Tetragonal Mn2Tc2O7 from first principles

The starting structure is that of Tc2Cd2O7 (Fd-3m), with Cd replaced by Mn.

VASP relaxed the atoms and the lattice in PBE+U, with PBE PAW potentials (O, Mn_pv, Tc_pv), a 520 eV cutoff, Gaussian smearing of 0.05 eV, U = 3.9 eV on Mn d and 4×4×4 k-points along the computed cell's own vectors. r2SCAN was run once at that geometry, with no U, from the same starting spins. The spins are collinear and spin–orbit coupling is left out, so no moment has an orbital part. An atom's moment is the part within a sphere round it, so the atoms' moments needn't add up to the cell's. In a test, such moments on V to Ni lay typically 0.2 to 0.4 μB from measured ordered moments. In a test, a search of spin orders like the one below ended with antiparallel spins for three in four known antiferromagnets, and with parallel ones for seven in eight ferromagnets.

Computing times, on virtual CPUs of a shared Intel Xeon server
Method | k-points | Work | Runs | Total CPU time
PBE+U (VASP) | 4×4×4 | 1 cell of 22 atoms, relaxed | 8 | 2.9 h
r2SCAN (VASP) | 4×4×4 | 1 cell of 22 atoms, fixed geometry | 1 | 51 min
A total includes any relaxation, mostly from another method's geometry, and further runs for band edges, spin states, other properties or references, whose cells and meshes can differ.

A machine-learned potential finds that the relaxed structure, once disturbed, distorts and gains about 15 meV per atom or more. The relaxed crystal lies within 0.1 Å of the higher symmetry Fd-3m. In a test of crystals so near a higher symmetry, about one in twenty had stopped over 1 meV per atom short of its minimum. In a metal, r2SCAN tends to overstate moments. The PBE+U formation energy is against the pure elements, each relaxed by the same method but with no U on Mn. It includes the fitted corrections of Wang et al. (2021) that the Materials Project uses: −0.687 eV for each O and −1.668 eV for each Mn. In a test on known compounds, such values lay typically 0.05 eV per atom from measured enthalpies, and over 0.18 in one case of ten. It doesn't show whether the crystal is stable against other compounds.

The crystal is tetragonal (I41/amd). Its 22-atom cell in POSCAR format:
Mn2Tc2O7
1.0
0 5.043 5.0617
5.043 0 5.0617
5.043 5.043 0
O Mn Tc
14 4 4
Direct
0.2002 0.2002 0.7998
0.7998 0.7998 0.2002
0.1962 0.8038 0.1962
0.8038 0.1962 0.8038
0.8038 0.1962 0.1962
0.1962 0.8038 0.8038
0.0498 0.0498 0.4502
0.4502 0.4502 0.0498
0.0538 0.4462 0.0538
0.4462 0.0538 0.4462
0.4462 0.0538 0.0538
0.0538 0.4462 0.4462
0.75 0.75 0.75
0.5 0.5 0.5
0.125 0.625 0.625
0.625 0.125 0.625
0.625 0.625 0.125
0.625 0.625 0.625
0.625 0.125 0.125
0.125 0.625 0.125
0.125 0.125 0.625
0.125 0.125 0.125

Spin moments in μB, in the same order of atoms:
PBE+U: −0.01 0.01 0.00 0.00 0.00 0.00 −0.01 0.01 0.00 0.00 0.00 0.00 0.00 0.00 4.62 4.62 −4.62 −4.62 1.10 1.10 −1.10 −1.10
r2SCAN: 0.00 0.00 0.00 0.00 0.00 0.00 0.00 0.00 0.00 0.00 0.00 0.00 0.00 0.00 4.50 4.50 −4.50 −4.50 1.46 1.46 −1.46 −1.46

Net spin moment of the 22-atom cell: PBE+U gives 0.00 μB, r2SCAN gives 0.00 μB
Formation energy: PBE+U gives −1.921 eV/atom
Volume: PBE+U gives 11.70 Å³ per atom

In PBE+U the state given has antiparallel spins that cancel, and no gap or one of under 0.1 eV. Its spins started with sizes of 5 μB on Mn and 2 μB on Tc. The crystal was first relaxed from a start with parallel spins, and two other patterns of signs were then tried at that geometry. The lower lay 6 meV per atom of Mn or Tc below the first state, so it was relaxed in its turn and is the one given. The first had parallel spins, with a net moment of 27.90 μB for this cell. So small a difference leaves the true order open. The relaxation kept the symmetry of the atoms and their starting spins. Any distortions of under 0.02 Å were then averaged out. The crystal started in the space group Fd-3m and ended in I41/amd. That change may belong to this one state at 0 K, and need not be seen in a sample.